Relaxed structures: HfNi2Si2

The amount of Li in HfNi2Si2 was varied, by putting it in place of one Si atom in cells of 25 and 10 atoms. In each cell the atoms and the lattice relaxed.

HfNi2Si2 (I4/mmm), relaxed in rMS-RPBEl (VASP):
{"group": "I4/mmm", "cell": {"a": 3.735, "c": 9.609}, "sites": [["Hf", "2a", 0, 0, 0], ["Ni", "4d", 0, 0.5, 0.25], ["Si", "4e", 0, 0, 0.3805]]}

Li substituting for Si in HfNi2Si2 (I4/mmm), 10% Li, relaxed in r2SCAN (our DFT code):
{"group": "I4", "cell": {"a": 8.331, "c": 9.597}, "sites": [["Hf", "2a", 0, 0, 0.1961], ["Hf", "8c", 0.1009, 0.3036, 0.6987], ["Li", "2a", 0, 0, 0.8251], ["Ni", "4b", 0, 0.5, 0.4484], ["Ni", "8c", 0.0974, 0.8007, 0.4489], ["Ni", "8c", 0.1005, 0.7974, 0.9534], ["Si", "2a", 0, 0, 0.5876], ["Si", "8c", 0.1011, 0.3003, 0.079], ["Si", "8c", 0.1034, 0.3001, 0.3186]]}

Li substituting for Si in HfNi2Si2 (I4/mmm), 10% Li, relaxed in PBEsol (our DFT code):
{"group": "I4", "cell": {"a": 8.3, "c": 9.586}, "sites": [["Hf", "2a", 0, 0, 0.1966], ["Hf", "8c", 0.1008, 0.3035, 0.6987], ["Li", "2a", 0, 0, 0.823], ["Ni", "4b", 0, 0.5, 0.4485], ["Ni", "8c", 0.0972, 0.8007, 0.449], ["Ni", "8c", 0.1, 0.7986, 0.9531], ["Si", "2a", 0, 0, 0.588], ["Si", "8c", 0.1011, 0.3004, 0.0794], ["Si", "8c", 0.1038, 0.3003, 0.3186]]}

Li substituting for Si in HfNi2Si2 (I4/mmm), 10% Li, relaxed in rMS-RPBEl (VASP):
{"group": "I4", "cell": {"a": 8.352, "c": 9.6}, "sites": [["Hf", "2a", 0, 0, 0.1965], ["Hf", "8c", 0.1009, 0.3036, 0.6986], ["Li", "2a", 0, 0, 0.8244], ["Ni", "4b", 0, 0.5, 0.4483], ["Ni", "8c", 0.0973, 0.8007, 0.4486], ["Ni", "8c", 0.1003, 0.7977, 0.9538], ["Si", "2a", 0, 0, 0.5874], ["Si", "8c", 0.1013, 0.3007, 0.0794], ["Si", "8c", 0.1036, 0.3003, 0.3184]]}

Li substituting for Si in HfNi2Si2 (I4/mmm), 10% Li, relaxed in r2SCAN+rVV10 (our DFT code):
{"group": "I4", "cell": {"a": 8.309, "c": 9.572}, "sites": [["Hf", "2a", 0, 0, 0.1963], ["Hf", "8c", 0.1008, 0.3035, 0.6988], ["Li", "2a", 0, 0, 0.8248], ["Ni", "4b", 0, 0.5, 0.4485], ["Ni", "8c", 0.0976, 0.8008, 0.4492], ["Ni", "8c", 0.1002, 0.7978, 0.9528], ["Si", "2a", 0, 0, 0.588], ["Si", "8c", 0.1011, 0.3001, 0.079], ["Si", "8c", 0.1032, 0.3, 0.3186]]}

Li substituting for Si in HfNi2Si2 (I4/mmm), 10% Li, relaxed in HISS (our DFT code):
{"group": "I4", "cell": {"a": 8.395, "c": 9.365}, "sites": [["Hf", "2a", 0, 0, 0.1976], ["Hf", "8c", 0.101, 0.3047, 0.6982], ["Li", "2a", 0, 0, 0.8347], ["Ni", "4b", 0, 0.5, 0.4473], ["Ni", "8c", 0.0971, 0.8013, 0.4506], ["Ni", "8c", 0.1021, 0.7938, 0.9521], ["Si", "2a", 0, 0, 0.5887], ["Si", "8c", 0.1007, 0.2988, 0.0749], ["Si", "8c", 0.1019, 0.2982, 0.3203]]}

Li substituting for Si in HfNi2Si2 (I4/mmm), 10% Li, relaxed in HSE06 (our DFT code):
{"group": "I4", "cell": {"a": 8.405, "c": 9.455}, "sites": [["Hf", "2a", 0, 0, 0.1969], ["Hf", "8c", 0.101, 0.3043, 0.6984], ["Li", "2a", 0, 0, 0.8312], ["Ni", "4b", 0, 0.5, 0.4476], ["Ni", "8c", 0.0972, 0.801, 0.4502], ["Ni", "8c", 0.1014, 0.7951, 0.9524], ["Si", "2a", 0, 0, 0.5882], ["Si", "8c", 0.1008, 0.2993, 0.0762], ["Si", "8c", 0.1024, 0.2987, 0.3199]]}

Li substituting for Si in HfNi2Si2 (I4/mmm), 25% Li, relaxed in r2SCAN (our DFT code):
10
Lattice="3.7129 3.7129 0 3.7166 -3.7166 0 -1.8583 1.8583 -4.8008" pbc="T T T"
Hf 1.856 1.856 -4.794
Hf 1.858 -1.858 -4.733
Si 0 0 -3.718
Si 3.715 -0.002 -3.61
Ni 1.837 0.025 -2.412
Ni 0.025 1.837 -2.412
Ni 3.688 1.876 -2.412
Ni 1.876 3.688 -2.412
Li 1.858 -1.858 -1.195
Si 1.856 1.856 -1.105

Li substituting for Si in HfNi2Si2 (I4/mmm), 25% Li, relaxed in PBEsol (our DFT code):
10
Lattice="3.6948 3.6948 0 3.698 -3.698 0 -1.849 1.849 -4.7981" pbc="T T T"
Hf 1.847 1.847 -4.791
Hf 1.849 -1.849 -4.738
Si 0 0 -3.723
Si 3.696 -0.002 -3.617
Ni 1.828 0.017 -2.409
Ni 0.017 1.828 -2.409
Ni 3.678 1.867 -2.409
Ni 1.867 3.678 -2.409
Li 1.849 -1.849 -1.175
Si 1.847 1.847 -1.109

Li substituting for Si in HfNi2Si2 (I4/mmm), 25% Li, relaxed in LDA (VASP):
10
Lattice="3.6691 3.6691 0 3.6723 -3.6723 0 -1.8362 1.8362 -4.7449" pbc="T T T"
Hf 1.836 -1.836 -4.687
Hf 1.835 1.835 -4.743
Si 0 0 -3.687
Si 3.671 -0.002 -3.568
Ni 1.812 0.013 -2.379
Ni 0.013 1.812 -2.379
Ni 3.656 1.857 -2.379
Ni 1.857 3.656 -2.379
Li 1.836 -1.836 -1.173
Si 1.835 1.835 -1.098

Li substituting for Si in HfNi2Si2 (I4/mmm), 25% Li, relaxed in rMS-RPBEl (VASP):
10
Lattice="3.7146 3.7146 0 3.718 -3.718 0 -1.859 1.859 -4.8244" pbc="T T T"
Hf 1.859 -1.859 -4.76
Hf 1.857 1.857 -4.813
Si 0 0 -3.74
Si 3.716 -0.002 -3.642
Ni 1.84 0.022 -2.424
Ni 0.022 1.84 -2.424
Ni 3.693 1.874 -2.424
Ni 1.874 3.693 -2.424
Li 1.859 -1.859 -1.189
Si 1.857 1.857 -1.11

Li substituting for Si in HfNi2Si2 (I4/mmm), 25% Li, relaxed in r2SCAN+rVV10 (our DFT code):
10
Lattice="3.7001 3.7001 0 3.7034 -3.7034 0 -1.8517 1.8517 -4.7925" pbc="T T T"
Hf 1.85 1.85 -4.788
Hf 1.852 -1.852 -4.73
Si 0 0 -3.715
Si 3.702 -0.002 -3.608
Ni 1.831 0.02 -2.405
Ni 0.02 1.831 -2.405
Ni 3.68 1.869 -2.405
Ni 1.869 3.68 -2.405
Li 1.852 -1.852 -1.188
Si 1.85 1.85 -1.105

Li substituting for Si in HfNi2Si2 (I4/mmm), 25% Li, relaxed in HISS (our DFT code):
10
Lattice="3.752 3.752 0 3.7458 -3.7458 0 -1.8729 1.8729 -4.6812" pbc="T T T"
Hf 1.873 -1.873 -4.595
Si 0 0 -3.625
Si 3.749 0.003 -3.457
Ni 1.843 0.053 -2.351
Ni 0.053 1.843 -2.351
Ni 3.699 1.909 -2.351
Ni 1.909 3.699 -2.351
Li 1.873 -1.873 -1.244
Si 1.876 1.876 -1.068
Hf 3.749 0.003 -0.014

Li substituting for Si in HfNi2Si2 (I4/mmm), 25% Li, relaxed in HSE06 (our DFT code):
10
Lattice="3.754 3.754 0 3.7434 -3.7434 0 -1.8717 1.8717 -4.7314" pbc="T T T"
Hf 1.872 -1.872 -4.65
Si 0 0 -3.667
Si 3.749 0.005 -3.516
Ni 1.846 0.044 -2.376
Ni 0.044 1.846 -2.376
Ni 3.71 1.908 -2.376
Ni 1.908 3.71 -2.376
Li 1.872 -1.872 -1.228
Si 1.877 1.877 -1.084
Hf 3.749 0.005 -0.008
